Sc4In4Te7Se (R3m)

This crystal was derived from ScInTe2 (R3m) by replacing 12.5% of the Te by Se in an ordered pattern.

How was it computed?
Structure relaxed by r2SCAN in the program VASP. Also run on that structure: the hybrid HSE06 (VASP). Relaxed separately: PBEsol (VASP) and the machine-learned potential MACE-MPA-0.

Computing times, on virtual CPUs of a shared Intel Xeon server
Method | k-points | One run
r2SCAN (VASP) | 5×5×5 | not given
r2SCAN (GPAW) | 5×5×5 | 65 min on 8 CPUs
PBEsol (VASP) | 5×5×5 | not given
HSE06 (VASP) | 3×3×3 | not given
MACE-MPA-0 | n/a | under 1 s on 1 CPU
One run is the wall time to compute the 16-atom cell from scratch, at fixed geometry with those k-points, plus any analysis of its bands, orbitals and charges, which differs between methods.

Spin-orbit coupling is left out of the properties listed below, though the crystal holds Te.

Where are the atoms?
The crystal is trigonal (R3m). Its primitive cell in POSCAR format:
Sc4In4Te7Se
1.0
-8.3204 0 0
-4.1602 -7.2057 0
4.1602 -2.4019 8.158
Sc In Se Te
4 4 1 7
Direct
0.0002 0.9999 0.0003
0.01 0.495 0.9948
0.4898 0.0152 0.9948
0.4898 0.495 0.9948
0.1476 0.6594 0.4882
0.1476 0.1931 0.4882
0.6812 0.6594 0.4882
0.6761 0.1619 0.5142
0.216 0.392 0.8239
0.1934 0.9033 0.7892
0.6925 0.4042 0.7892
0.6925 0.9033 0.7892
0.8109 0.0945 0.2115
0.7908 0.6046 0.1862
0.3061 0.0945 0.2115
0.3061 0.5994 0.2115

What does the calculation predict?
Band gap (eV): r2SCAN gives 0.05, HSE06 gives 0.31, PBEsol gives 0.00
Formation energy (eV/atom): r2SCAN gives −1.035, PBEsol gives −0.862, MACE-MPA-0 gives −0.910
Volume per atom (Å³): r2SCAN gives 30.57, PBEsol gives 28.62, MACE-MPA-0 gives 30.59
Bulk modulus (GPa): MACE-MPA-0 gives 28

What is known of its stability?
At 0 K, MACE-MPA-0 finds no imaginary vibration in a supercell of 64 atoms.